Relaxed structures: Sr2PtAl

Films of Sr2PtAl with (11-20) faces were cut to different thicknesses. Each has the bulk's composition, and bare surfaces. The in-plane lattice was held at the bulk's, and all atoms relaxed.

The (11-20) surface of Sr2PtAl (R3m), 4.3 Å film, relaxed in r2SCAN:
8
Lattice="8.7401 0.0781 0 -2.2145 7.175 0 0 0 15.1641" pbc="T T F"
Al 4.605 6.069 6.04
Sr 3.696 2.007 6.496
Sr 7.644 3.247 6.496
Pt 6.244 0.765 7.486
Pt 5.137 4.353 7.678
Sr 2.589 5.594 8.668
Sr 6.536 6.835 8.668
Al 5.713 2.481 9.124

The (11-20) surface of Sr2PtAl (R3m), 4.3 Å film, relaxed in PBEsol:
8
Lattice="8.4728 -0.0001 0 -2.211 7.1633 0 0 0 15.1641" pbc="T T F"
Al 4.414 5.984 6.031
Sr 3.531 1.961 6.514
Sr 7.411 3.186 6.515
Pt 6.048 0.705 7.468
Pt 4.942 4.286 7.696
Sr 6.305 6.768 8.649
Sr 2.426 5.543 8.65
Al 5.52 2.403 9.133

The (11-20) surface of Sr2PtAl (R3m), 6.5 Å film, relaxed in r2SCAN:
12
Lattice="8.7401 0.0781 0 -2.2145 7.175 0 0 0 17.3282" pbc="T T F"
Sr 3.559 2.324 6.428
Sr 7.563 3.504 6.432
Al 4.817 5.499 6.541
Pt 6.26 0.635 6.707
Sr -0.014 0.098 8.664
Al 5.825 1.903 8.664
Pt 5.267 4.287 8.664
Sr 2.352 5.974 8.664
Pt 6.26 0.635 10.621
Al 4.817 5.499 10.787
Sr 3.559 2.324 10.9
Sr 7.563 3.504 10.896

The (11-20) surface of Sr2PtAl (R3m), 6.5 Å film, relaxed in PBEsol:
12
Lattice="8.4728 -0.0001 0 -2.211 7.1633 0 0 0 17.3282" pbc="T T F"
Sr 3.431 2.263 6.444
Sr 7.31 3.432 6.451
Al 4.611 5.426 6.514
Pt 6.07 0.579 6.701
Sr -0.023 0.1 8.664
Al 5.644 1.845 8.664
Pt 5.051 4.222 8.664
Sr 2.226 5.941 8.664
Pt 6.07 0.579 10.627
Al 4.611 5.426 10.814
Sr 3.431 2.263 10.885
Sr 7.31 3.432 10.878

The (11-20) surface of Sr2PtAl (R3m), 8.7 Å film, relaxed in r2SCAN:
16
Lattice="8.7401 0.0781 0 -2.2145 7.175 0 0 0 19.4923" pbc="T T F"
Al 4.774 5.557 6.319
Sr 7.485 3.462 6.445
Sr 3.673 2.304 6.481
Pt 6.257 0.663 6.83
Pt 5.192 4.283 8.422
Sr 0 0.026 8.565
Sr 2.357 5.932 8.557
Al 5.901 1.871 8.884
Al 4.794 5.459 10.608
Sr 3.464 2.345 10.936
Sr -1.108 3.613 10.927
Pt 6.299 0.695 11.07
Pt 5.149 4.25 12.662
Sr 2.566 5.892 13.011
Sr 6.378 7.049 13.048
Al 5.882 1.969 13.174

The (11-20) surface of Sr2PtAl (R3m), 8.7 Å film, relaxed in PBEsol:
16
Lattice="8.4728 -0.0001 0 -2.211 7.1633 0 0 0 19.4923" pbc="T T F"
Al 4.574 5.481 6.303
Sr 3.523 2.246 6.501
Sr 7.25 3.393 6.471
Pt 6.068 0.604 6.826
Pt 4.988 4.221 8.424
Sr 0.006 0.028 8.567
Sr 2.224 5.889 8.559
Al 5.704 1.813 8.88
Al 4.598 5.394 10.613
Sr 3.329 2.307 10.933
Sr -1.099 3.609 10.926
Pt 6.093 0.639 11.068
Pt 4.963 4.186 12.667
Sr 2.418 5.828 12.991
Sr 6.144 6.974 13.021
Al 5.679 1.899 13.189

The (11-20) surface of Sr2PtAl (R3m), 10.8 Å film, relaxed in r2SCAN:
20
Lattice="8.7401 0.0781 0 -2.2145 7.175 0 0 0 21.6564" pbc="T T F"
Sr 3.663 2.287 6.44
Sr 7.502 3.455 6.426
Al 4.787 5.485 6.449
Pt 6.269 0.627 6.793
Sr 8.715 0.106 8.627
Pt 5.19 4.267 8.599
Sr 2.375 5.976 8.643
Al 5.887 1.896 8.794
Pt 6.312 0.643 10.828
Sr 3.387 2.421 10.828
Sr -1.082 3.677 10.828
Al 4.812 5.418 10.828
Al 5.887 1.896 12.863
Sr 8.715 0.106 13.029
Sr 2.375 5.976 13.014
Pt 5.19 4.267 13.058
Pt 6.269 0.627 14.863
Sr 3.663 2.287 15.216
Sr 7.502 3.455 15.231
Al 4.787 5.485 15.207

The (11-20) surface of Sr2PtAl (R3m), 10.8 Å film, relaxed in PBEsol:
20
Lattice="8.4728 -0.0001 0 -2.211 7.1633 0 0 0 21.6564" pbc="T T F"
Al 4.586 5.421 6.426
Sr 3.516 2.234 6.468
Sr 7.267 3.387 6.463
Pt 6.078 0.573 6.803
Sr 8.452 0.028 8.638
Pt 4.994 4.205 8.585
Sr 2.243 5.926 8.651
Al 5.689 1.84 8.805
Pt 6.106 0.566 10.828
Sr 3.245 2.38 10.828
Sr -1.069 3.674 10.828
Al 4.619 5.335 10.828
Al 5.689 1.84 12.851
Sr 8.452 0.028 13.018
Sr 2.243 5.926 13.005
Pt 4.994 4.205 13.071
Pt 6.078 0.573 14.853
Sr 3.516 2.234 15.188
Sr 7.267 3.387 15.193
Al 4.586 5.421 15.23
